Relaxed structures: W2Mo

The outermost plane of W on both faces of a (101) film of W2Mo was replaced by V, Cr or Ta. The film has 12 atoms in its cell. They relaxed, at the in-plane lattice that an earlier step gave it.

A (101) film of W2Mo, about 12 Å thick ({310} on the underlying cubic axes), relaxed in PBEsol:
12
Lattice="3.1454 0 0 -1.5727 4.9721 0 0 0 23.9425" pbc="T T F"
W 0 4.008 6.718
Mo 0 0.933 7.486
W 1.573 2.954 8.481
W 1.573 0.005 9.489
Mo 0 1.997 10.476
W 1.573 3.975 11.477
W 1.573 0.985 12.466
Mo 0 2.963 13.467
W 1.573 4.955 14.454
W 1.573 2.006 15.462
Mo 0 4.027 16.457
W 0 0.952 17.225

A (101) film of W2Mo, about 12 Å thick ({310} on the underlying cubic axes), with V for the outermost W, relaxed in PBEsol:
12
Lattice="3.1454 0 0 -1.5727 4.9721 0 0 0 23.5067" pbc="T T F"
V 0 4.051 6.563
Mo 0 0.912 7.31
W 1.573 2.959 8.245
W 1.573 0.003 9.279
Mo 0 1.998 10.269
W 1.573 3.972 11.256
W 1.573 0.988 12.25
Mo 0 2.962 13.238
W 1.573 4.957 14.228
W 1.573 2.001 15.262
Mo 0 4.049 16.197
V 0 0.909 16.944

A (101) film of W2Mo, about 12 Å thick ({310} on the underlying cubic axes), with Cr for the outermost W, spin-polarized, relaxed in PBEsol:
12
Lattice="3.1454 0 0 -1.5727 4.9721 0 0 0 23.5067" pbc="T T F"
Cr 0 4.039 6.625
Mo 0 0.949 7.312
W 1.573 2.952 8.254
W 1.573 0.002 9.273
Mo 0 1.991 10.265
W 1.573 3.972 11.259
W 1.573 0.989 12.247
Mo 0 2.969 13.242
W 1.573 4.958 14.233
W 1.573 2.008 15.253
Mo 0 4.011 16.195
Cr 0 0.921 16.882

A (101) film of W2Mo, about 12 Å thick ({310} on the underlying cubic axes), with Ta for the outermost W, relaxed in PBEsol:
12
Lattice="3.1454 0 0 -1.5727 4.9721 0 0 0 23.5067" pbc="T T F"
Ta 0 4.008 6.394
Mo 0 0.966 7.297
W 1.573 2.946 8.272
W 0 4.971 9.264
Mo 0 1.996 10.276
W 1.573 3.973 11.259
W 1.573 0.987 12.248
Mo 0 2.964 13.231
W 1.573 4.962 14.243
W 1.573 2.015 15.235
Mo 0 3.994 16.21
Ta 0 0.952 17.112
